Relaxed structures: ZrRhPdNi

In ZrRhPdNi, one Rh atom in 8 was replaced by Fe, Zn or Au. All runs used one cell of 32 atoms, in which the atoms and the lattice relaxed.

ZrRhPdNi (Pmmm), spin-polarized, relaxed in PBEsol:
{"group": "Pmmm", "cell": {"a": 3.818, "b": 3.82, "c": 3.957}, "sites": [["Ni", "1g", 0, 0.5, 0.5], ["Pd", "1d", 0.5, 0, 0.5], ["Rh", "1f", 0.5, 0.5, 0], ["Zr", "1a", 0, 0, 0]]}

Fe substituting for Rh in ZrRhPdNi (Pmmm), 1 in 8, spin-polarized, relaxed in PBEsol:
{"group": "Fmmm", "cell": {"a": 7.879, "b": 15.269, "c": 15.316}, "sites": [["Fe", "4b", 0, 0, 0.5], ["Ni", "16j", 0.25, 0.25, 0.1243], ["Ni", "16n", 0.2434, 0, 0.3756], ["Pd", "16k", 0.25, 0.1247, 0.25], ["Pd", "16o", 0.244, 0.1234, 0.5], ["Rh", "4a", 0, 0, 0], ["Rh", "8c", 0, 0.25, 0.25], ["Rh", "8h", 0, 0.2487, 0], ["Rh", "8i", 0, 0, 0.25], ["Zr", "16m", 0, 0.1243, 0.1244], ["Zr", "16m", 0, 0.1271, 0.3733]]}

Zn substituting for Rh in ZrRhPdNi (Pmmm), 1 in 8, spin-polarized, relaxed in PBEsol:
{"group": "Fmmm", "cell": {"a": 7.854, "b": 15.302, "c": 15.38}, "sites": [["Ni", "16j", 0.25, 0.25, 0.1241], ["Ni", "16n", 0.2448, 0, 0.1254], ["Pd", "16k", 0.25, 0.1247, 0.25], ["Pd", "16o", 0.2429, 0.1232, 0], ["Rh", "4b", 0, 0, 0.5], ["Rh", "8c", 0, 0.25, 0.25], ["Rh", "8h", 0, 0.2481, 0.5], ["Rh", "8i", 0, 0, 0.2498], ["Zn", "4a", 0, 0, 0], ["Zr", "16m", 0, 0.1239, 0.3758], ["Zr", "16m", 0, 0.1294, 0.1284]]}

Au substituting for Rh in ZrRhPdNi (Pmmm), 1 in 8, spin-polarized, relaxed in PBEsol:
{"group": "Fmmm", "cell": {"a": 7.887, "b": 15.355, "c": 15.363}, "sites": [["Au", "4a", 0, 0, 0], ["Ni", "16k", 0.25, 0.1249, 0.25], ["Ni", "16o", 0.2494, 0.1259, 0], ["Pd", "16j", 0.25, 0.25, 0.1248], ["Pd", "16n", 0.249, 0, 0.1257], ["Rh", "4b", 0, 0, 0.5], ["Rh", "8c", 0, 0.25, 0.25], ["Rh", "8h", 0, 0.2495, 0], ["Rh", "8i", 0, 0, 0.2508], ["Zr", "16m", 0, 0.1248, 0.3758], ["Zr", "16m", 0, 0.1279, 0.1294]]}
